Relaxed structures: LiRh2Si2

One point defect at a time was put into LiRh2Si2: Si vacancy; Li-on-Si antisite; Rh vacancy. The perfect cell has 30 atoms. Its lattice was held, and the atoms relaxed.

A neutral Si vacancy in LiRh2Si2 (P4/mbm), 30-atom cell, relaxed in r2SCAN:
{"group": "Amm2", "cell": {"a": 8.213, "b": 9.883, "c": 9.883}, "sites": [["Li", "4d", 0, 0.1936, 0.2266], ["Li", "8f", 0.3295, 0.2495, 0.7509], ["Rh", "2b", 0.5, 0, 0.3397], ["Rh", "2b", 0.5, 0, 0.6482], ["Rh", "4c", 0.1692, 0, 0.6568], ["Rh", "4c", 0.173, 0, 0.3648], ["Rh", "4e", 0.5, 0.1455, 0.0207], ["Rh", "8f", 0.1695, 0.1542, 0.9862], ["Si", "2a", 0, 0, 0.8565], ["Si", "4c", 0.2923, 0, 0.1468], ["Si", "4c", 0.3432, 0, 0.8609], ["Si", "4d", 0, 0.1445, 0.5043], ["Si", "8f", 0.3381, 0.1467, 0.4998]]}

A neutral Si vacancy in LiRh2Si2 (P4/mbm), 30-atom cell, relaxed in PBE:
{"group": "Amm2", "cell": {"a": 8.28, "b": 9.943, "c": 9.943}, "sites": [["Li", "4d", 0, 0.2052, 0.2314], ["Li", "8f", 0.3308, 0.2494, 0.7507], ["Rh", "2b", 0.5, 0, 0.3388], ["Rh", "2b", 0.5, 0, 0.6482], ["Rh", "4c", 0.1688, 0, 0.6569], ["Rh", "4c", 0.1729, 0, 0.3634], ["Rh", "4e", 0.5, 0.146, 0.0185], ["Rh", "8f", 0.1694, 0.1545, 0.9874], ["Si", "2a", 0, 0, 0.8574], ["Si", "4c", 0.2945, 0, 0.1466], ["Si", "4c", 0.3421, 0, 0.8602], ["Si", "4d", 0, 0.1444, 0.5036], ["Si", "8f", 0.3376, 0.1465, 0.4992]]}

A neutral Li-on-Si antisite in LiRh2Si2 (P4/mbm), 30-atom cell, relaxed in r2SCAN:
{"group": "Amm2", "cell": {"a": 8.213, "b": 9.883, "c": 9.883}, "sites": [["Li", "2a", 0, 0, 0.1422], ["Li", "4d", 0, 0.2431, 0.2451], ["Li", "8f", 0.3316, 0.2495, 0.2502], ["Rh", "2b", 0.5, 0, 0.3419], ["Rh", "2b", 0.5, 0, 0.65], ["Rh", "4c", 0.1677, 0, 0.6546], ["Rh", "4c", 0.1728, 0, 0.3601], ["Rh", "4e", 0.5, 0.1468, 0.0136], ["Rh", "8f", 0.1702, 0.1558, 0.9883], ["Si", "2a", 0, 0, 0.8583], ["Si", "4c", 0.3087, 0, 0.1452], ["Si", "4c", 0.3392, 0, 0.8589], ["Si", "4d", 0, 0.1434, 0.4999], ["Si", "8f", 0.3371, 0.1449, 0.4998]]}

A neutral Li-on-Si antisite in LiRh2Si2 (P4/mbm), 30-atom cell, relaxed in PBE:
{"group": "Amm2", "cell": {"a": 8.28, "b": 9.943, "c": 9.943}, "sites": [["Li", "2a", 0, 0, 0.1425], ["Li", "4d", 0, 0.2438, 0.2454], ["Li", "8f", 0.3318, 0.2496, 0.2501], ["Rh", "2b", 0.5, 0, 0.3414], ["Rh", "2b", 0.5, 0, 0.6501], ["Rh", "4c", 0.1676, 0, 0.6548], ["Rh", "4c", 0.1727, 0, 0.36], ["Rh", "4e", 0.5, 0.147, 0.0129], ["Rh", "8f", 0.1702, 0.1559, 0.9886], ["Si", "2a", 0, 0, 0.8586], ["Si", "4c", 0.3091, 0, 0.1454], ["Si", "4c", 0.3388, 0, 0.8584], ["Si", "4d", 0, 0.1436, 0.5], ["Si", "8f", 0.3371, 0.1451, 0.4996]]}

A neutral Rh vacancy in LiRh2Si2 (P4/mbm), 30-atom cell, relaxed in r2SCAN:
{"group": "Amm2", "cell": {"a": 8.213, "b": 9.883, "c": 9.883}, "sites": [["Li", "4d", 0, 0.2489, 0.7489], ["Li", "8f", 0.3314, 0.2499, 0.2499], ["Rh", "2b", 0.5, 0, 0.1495], ["Rh", "4c", 0.1666, 0, 0.1493], ["Rh", "4c", 0.1773, 0, 0.8514], ["Rh", "4e", 0.5, 0.153, 0.5044], ["Rh", "8f", 0.1662, 0.1497, 0.4988], ["Si", "2a", 0, 0, 0.3538], ["Si", "2a", 0, 0, 0.6447], ["Si", "4c", 0.3305, 0, 0.6462], ["Si", "4c", 0.3336, 0, 0.3563], ["Si", "4d", 0, 0.1447, 0.9986], ["Si", "8f", 0.3348, 0.1423, 0.999]]}

A neutral Rh vacancy in LiRh2Si2 (P4/mbm), 30-atom cell, relaxed in PBE:
{"group": "Amm2", "cell": {"a": 8.28, "b": 9.943, "c": 9.943}, "sites": [["Li", "4d", 0, 0.249, 0.7491], ["Li", "8f", 0.3309, 0.2496, 0.2497], ["Rh", "2b", 0.5, 0, 0.1491], ["Rh", "4c", 0.1665, 0, 0.1496], ["Rh", "4c", 0.177, 0, 0.8514], ["Rh", "4e", 0.5, 0.1536, 0.5037], ["Rh", "8f", 0.1662, 0.1497, 0.4992], ["Si", "2a", 0, 0, 0.3538], ["Si", "2a", 0, 0, 0.6455], ["Si", "4c", 0.3325, 0, 0.6471], ["Si", "4c", 0.3335, 0, 0.356], ["Si", "4d", 0, 0.1452, 0.9987], ["Si", "8f", 0.3351, 0.1424, 0.9985]]}
